Relaxed structures: CeOBiS2

Films of CeOBiS2 with (100) faces were cut to different thicknesses. Each has the bulk's composition, and bare surfaces. Indices refer to the conventional cell of the ordered crystal (P4/nmm). The in-plane lattice was held at the bulk's, and all atoms relaxed.

The (100) surface of CeOBiS2 (P4/nmm), 4.0 Å film, spin-polarized, relaxed in PBEsol (VASP):
10
Lattice="3.9572 0 0 0 13.3799 0 0 0 14.9975" pbc="T T F"
S 0 8.982 5.228
Bi 0 11.277 6.228
O 1.979 5.913 6.933
S 0 2.407 7.116
Ce 1.979 8.12 7.148
Ce 0 5.26 7.849
S 1.979 10.973 7.881
O 0 7.467 8.064
Bi 1.979 2.103 8.77
S 1.979 4.398 9.769

The (100) surface of CeOBiS2 (P4/nmm), 6.0 Å film, spin-polarized, relaxed in PBEsol (VASP):
15
Lattice="3.9572 0 0 0 13.3799 0 0 0 16.9951" pbc="T T F"
O 1.979 6.344 6.295
Bi 0 11.921 6.434
S 0 1.278 6.55
Ce 0 5.616 6.701
S 0 9.206 6.736
Bi 1.979 1.472 8.498
S 1.979 4.222 8.498
O 0 6.824 8.498
Ce 1.979 8.356 8.498
S 1.979 11.871 8.498
Ce 0 5.616 10.294
S 0 9.206 10.259
S 0 1.278 10.446
Bi 0 11.921 10.561
O 1.979 6.344 10.7

The (100) surface of CeOBiS2 (P4/nmm), 8.0 Å film, spin-polarized, relaxed in PBEsol (VASP):
20
Lattice="3.9572 0 0 0 13.3799 0 0 0 18.9926" pbc="T T F"
S 0 8.893 6.372
Bi 0 11.368 6.353
S 0 1.992 6.729
O 1.979 5.903 6.672
Ce 0 4.905 7.099
S 1.979 11.952 8.143
Ce 1.979 7.701 8.176
Bi 1.979 1.548 8.501
O 0 6.535 8.544
S 1.979 4.105 9.096
S 0 9.275 9.896
O 1.979 6.845 10.449
Bi 0 11.831 10.492
S 0 1.428 10.849
Ce 0 5.679 10.816
Ce 1.979 8.475 11.894
O 0 7.477 12.32
S 1.979 11.388 12.264
Bi 1.979 2.012 12.64
S 1.979 4.487 12.62
